Relaxed structures: Cd4SSe3

One point defect at a time was put into Cd4SSe3: Se-on-S antisite; Cd vacancy (site 1 of 4). The perfect cell has 32 atoms. Its lattice was held, and the atoms relaxed.

A neutral Se-on-S antisite in Cd4SSe3 (Cm), 32-atom cell, relaxed in PBEsol:
32
Lattice="-3.4559 4.2578 6.5097 -3.4559 -4.2578 6.5097 12.2666 -4.2578 6.512" pbc="T T T"
Cd 1.898 0 3.774
Cd 5.57 -2.115 4.275
Cd -2.283 0 4.357
Se 0.03 0 5.6
Cd 8.014 -4.258 7.049
Cd 0.264 -2.132 7.104
Cd 0.264 2.132 7.104
Cd 3.727 -4.258 7.62
Cd 3.742 0 7.612
Se 10.343 -4.258 8.275
S 2.504 -2.126 8.281
Se 6.075 -4.258 8.805
Se -1.737 -2.116 8.798
Se -1.737 2.116 8.798
Cd 6.323 -6.39 10.298
Cd 6.323 -2.125 10.298
Cd -1.51 0 10.316
Cd 2.114 -2.143 10.785
Cd -5.717 0 10.8
Se 8.634 -6.397 11.529
Se 0.751 -4.258 11.527
Se 8.634 -2.119 11.529
Se 0.796 0 11.545
Se 4.407 -6.368 12.075
Se 4.407 -2.148 12.075
Se -3.426 0 12.096
Cd 4.657 -4.258 13.613
Cd 8.186 -6.33 14.114
Cd 8.186 -2.185 14.114
S 6.898 -4.258 14.8
S -0.952 -2.132 14.791
Se 2.646 -4.258 15.301

A neutral Cd vacancy (site 1 of 4) in Cd4SSe3 (Cm), 32-atom cell, relaxed in PBEsol:
31
Lattice="-3.4559 4.2578 6.5097 -3.4559 -4.2578 6.5097 12.2666 -4.2578 6.512" pbc="T T T"
Cd 1.937 0 3.795
Cd 5.669 -2.137 4.325
Se 0.011 0 5.583
Se 7.902 -2.251 5.661
Cd 0.261 -2.136 7.108
Cd 0.261 2.136 7.108
Cd 3.768 0 7.633
Cd 3.821 -4.258 7.666
S 10.232 -4.258 8.231
S 2.51 -2.134 8.293
Se 6.222 -4.258 8.686
Se -1.774 -2.131 8.786
Se -1.774 2.131 8.786
Cd 6.274 -6.316 10.302
Cd 6.274 -2.199 10.302
Cd -1.542 0 10.301
Cd 10.002 -4.258 10.701
Cd 2.214 -2.12 10.835
Se 8.613 -6.363 11.54
Se 0.804 -4.258 11.535
Se 8.613 -2.152 11.539
Se 0.769 0 11.532
Se -3.481 0 12.076
Se 4.446 -2.007 12.17
Cd 4.65 -4.258 13.519
Cd 8.071 -6.468 14.152
Cd 8.071 -2.047 14.152
S 6.893 -4.258 14.767
S -0.945 -2.124 14.802
Se 2.681 -4.258 15.323
Cd 6.455 -4.258 17.265
